Relaxed structures: RbZnI3

One point defect at a time was put into RbZnI3: Rb vacancy; I interstitial. The perfect cell has 30 atoms. Its lattice was held, and the atoms relaxed.

RbZnI3 (C2/m), relaxed in r2SCAN (our DFT code):
{"group": "C2/m", "cell": {"a": 13.414, "b": 10.785, "c": 5.931, "beta": 91.92}, "sites": [["I", "4i", 0.1047, 0.5, 0.7656], ["I", "8j", 0.1246, 0.2089, 0.2447], ["Rb", "4i", 0.1944, 0, 0.7576], ["Zn", "4g", 0, 0.3357, 0]]}

RbZnI3 (C2/m), relaxed in PBEsol (our DFT code):
{"group": "C2/m", "cell": {"a": 13.118, "b": 10.601, "c": 5.845, "beta": 92.11}, "sites": [["I", "4i", 0.1056, 0.5, 0.7616], ["I", "8j", 0.1276, 0.2084, 0.2487], ["Rb", "4i", 0.1934, 0, 0.763], ["Zn", "4g", 0, 0.3353, 0]]}

RbZnI3 (C2/m), relaxed in r2SCAN+D3(BJ) (our DFT code):
{"group": "C2/m", "cell": {"a": 13.159, "b": 10.713, "c": 5.804, "beta": 91.2}, "sites": [["I", "4i", 0.1074, 0.5, 0.7599], ["I", "8j", 0.1251, 0.2083, 0.2501], ["Rb", "4i", 0.1917, 0, 0.7572], ["Zn", "4g", 0, 0.3356, 0]]}

RbZnI3 (C2/m), relaxed in LDA (CP2K):
{"group": "C2/m", "cell": {"a": 12.876, "b": 10.495, "c": 5.647, "beta": 91.24}, "sites": [["I", "4i", 0.1079, 0.5, 0.7541], ["I", "8j", 0.1291, 0.2079, 0.2559], ["Rb", "4i", 0.1932, 0, 0.7655], ["Zn", "4g", 0, 0.3339, 0]]}

A neutral Rb vacancy in RbZnI3 (C2/m), 30-atom cell, relaxed in r2SCAN (our DFT code):
29
Lattice="-6.9701 5.3926 5.8521 6.9701 5.3926 -5.8521 -13.149 0 -6.0723" pbc="T T T"
I -8.185 3.098 -7.316
I 1.892 5.393 -7.283
I -8.185 7.687 -7.316
Zn -6.441 1.775 -5.959
Zn 0.383 3.645 -5.93
Zn 0.383 7.141 -5.93
I -1.222 5.393 -4.761
I -11.805 2.192 -4.575
I -4.718 3.082 -4.583
I -4.718 7.703 -4.583
I -11.805 8.594 -4.575
Rb -9.381 5.393 -4.548
Rb 4.841 5.393 -4.384
I -1.687 2.311 -1.605
I -7.945 3.332 -1.587
I -12.034 5.393 -1.594
I -7.945 7.453 -1.587
I -1.687 8.474 -1.605
Rb -17.426 5.393 -1.513
Rb -4.417 5.393 -1.49
I 1.368 5.393 -1.396
Zn -13.411 3.617 -0.107
Zn -0.105 3.622 -0.047
Zn -0.105 7.163 -0.047
Rb -9.428 5.393 1.248
I -14.805 5.393 1.348
I -1.616 5.393 1.293
I -4.99 3.013 1.509
I -4.99 7.773 1.509

A neutral Rb vacancy in RbZnI3 (C2/m), 30-atom cell, relaxed in PBEsol (our DFT code):
29
Lattice="-6.8276 5.3003 5.7786 6.8276 5.3003 -5.7786 -12.8487 0 -5.9586" pbc="T T T"
I -8.026 3.058 -7.198
I 1.89 5.3 -7.208
I -8.026 7.543 -7.198
Zn -6.284 1.758 -5.844
Zn 0.401 3.579 -5.842
Zn 0.401 7.021 -5.842
Zn -6.284 8.842 -5.844
I -1.235 5.3 -4.716
I -11.527 2.138 -4.475
I -4.556 3.041 -4.48
Rb -9.207 5.3 -4.499
I -4.556 7.56 -4.48
I -11.527 8.463 -4.475
Rb 4.813 5.3 -4.342
I -1.714 2.274 -1.602
I -7.746 3.315 -1.569
I -11.774 5.3 -1.568
I -7.746 7.286 -1.569
I -1.714 8.327 -1.602
Rb -17.016 5.3 -1.433
Rb -4.362 5.3 -1.419
I 1.322 5.3 -1.428
Zn -0.119 3.554 -0.059
Zn -0.119 7.047 -0.059
Rb -9.222 5.3 1.215
I -1.613 5.3 1.291
I -14.484 5.3 1.398
I -4.83 2.927 1.544
I -4.83 7.674 1.544

A neutral Rb vacancy in RbZnI3 (C2/m), 30-atom cell, relaxed in r2SCAN+D3(BJ) (our DFT code):
29
Lattice="-6.8004 5.3566 5.6865 6.8004 5.3566 -5.6865 -12.9349 0 -6.0268" pbc="T T T"
I -8.071 3.059 -7.301
I -8.071 7.654 -7.301
I 1.806 5.357 -7.125
Zn 0.277 3.614 -5.806
Zn 0.277 7.099 -5.806
I -1.284 5.357 -4.583
I -11.521 2.188 -4.475
I -4.665 3.086 -4.508
Rb -9.108 5.357 -4.543
I -4.665 7.627 -4.508
I -11.521 8.525 -4.475
Rb 4.614 5.357 -4.271
I -7.91 3.26 -1.656
I -11.748 5.357 -1.652
I -7.91 7.454 -1.656
I -1.611 2.264 -1.559
Rb -17.183 5.357 -1.613
I -1.611 8.449 -1.559
Rb -4.286 5.357 -1.502
I 1.409 5.357 -1.379
Zn -13.161 3.6 -0.203
Zn -13.161 7.114 -0.203
Zn -0.041 3.59 -0.007
Zn -0.041 7.124 -0.007
I -14.571 5.357 1.231
Rb -9.18 5.357 1.185
I -1.568 5.357 1.301
I -4.946 3.057 1.439
I -4.946 7.656 1.439

A neutral Rb vacancy in RbZnI3 (C2/m), 30-atom cell, relaxed in LDA (CP2K):
29
Lattice="-6.6552 5.2477 5.533 6.6552 5.2477 -5.533 -12.6554 0 -5.8609" pbc="T T T"
I -7.945 3.011 -7.103
I -7.945 7.484 -7.103
I 1.797 5.248 -6.964
Zn -6.215 1.742 -5.713
Zn -6.215 8.753 -5.713
Zn 0.287 3.531 -5.648
Zn 0.287 6.965 -5.648
Rb -9.001 5.248 -4.458
I -1.281 5.248 -4.453
I -4.483 3.024 -4.36
I -4.483 7.471 -4.36
I -11.262 2.118 -4.317
I -11.262 8.377 -4.317
Rb 4.548 5.248 -4.196
I -7.722 3.233 -1.655
I -7.722 7.262 -1.655
I -1.644 2.223 -1.552
I -11.498 5.248 -1.64
I -1.644 8.273 -1.552
Rb -16.77 5.248 -1.51
Rb -4.259 5.248 -1.412
I 1.362 5.248 -1.398
Zn -0.052 3.503 -0.014
Zn -0.052 6.992 -0.014
Rb -8.986 5.248 1.101
I -14.254 5.248 1.253
I -1.559 5.248 1.293
I -4.78 2.98 1.449
I -4.78 7.515 1.449

A neutral I interstitial in RbZnI3 (C2/m), 30-atom cell, spin-polarized, relaxed in r2SCAN (our DFT code):
31
Lattice="-6.9701 5.3926 5.8521 6.9701 5.3926 -5.8521 -13.149 0 -6.0723" pbc="T T T"
I -8.449 8.026 -7.683
Rb -3.417 5.259 -7.466
I -7.826 3.179 -7.397
I 1.789 5.614 -7.137
Zn 0.467 3.686 -5.882
Zn -13.238 3.761 -5.904
Zn 0.157 7.188 -5.76
Zn -12.868 7.272 -5.713
I -5.554 6.928 -5.037
Rb -9.002 5.247 -4.597
I -14.62 5.639 -4.616
I -11.675 2.303 -4.459
I -4.557 2.982 -4.512
I -1.165 5.26 -4.504
Rb 4.043 5.612 -4.175
I -11.054 8.246 -4.183
I -3.181 8.132 -2.902
I -7.879 7.547 -1.576
I -8.343 3.141 -1.484
I -11.848 5.236 -1.394
Rb -4.579 5.167 -1.392
Rb -17.473 5.629 -1.409
I -1.789 2.499 -1.278
I 1.437 5.466 -1.247
I -0.802 9.335 -0.762
Zn -13.603 3.604 -0.302
Zn -13.23 7.114 -0.104
I -14.755 5.407 1.31
Rb -8.737 5.705 1.454
I -4.974 7.731 1.546
I -5.438 3.327 1.638

A neutral I interstitial in RbZnI3 (C2/m), 30-atom cell, spin-polarized, relaxed in LDA (CP2K):
31
Lattice="-6.6552 5.2477 5.533 6.6552 5.2477 -5.533 -12.6554 0 -5.8609" pbc="T T T"
I -8.189 7.777 -7.391
I -7.604 3.135 -7.192
Rb -3.252 5.112 -7.097
I 1.692 5.452 -6.885
Zn -12.747 3.601 -5.661
Zn 0.401 3.57 -5.598
Zn 0.13 7.013 -5.489
Zn -12.423 7.083 -5.507
I -5.377 6.645 -4.83
Rb -8.701 5.103 -4.478
I -14.128 5.457 -4.413
I -4.332 2.931 -4.291
I -11.183 2.199 -4.213
I -1.16 5.131 -4.2
Rb 3.787 5.468 -3.987
I -10.601 8.059 -4.024
I -3.069 7.915 -2.785
I -7.626 7.319 -1.607
I -8.054 3.092 -1.508
I -11.31 5.125 -1.465
Rb -16.746 5.482 -1.397
I -1.791 2.402 -1.261
Rb -4.424 5.061 -1.332
I 1.388 5.293 -1.21
I -0.76 9.177 -0.732
Zn -13.017 3.498 -0.376
Zn -12.691 6.98 -0.215
I -14.17 5.287 1.192
Rb -8.354 5.521 1.31
I -4.726 7.489 1.486
I -5.154 3.265 1.585
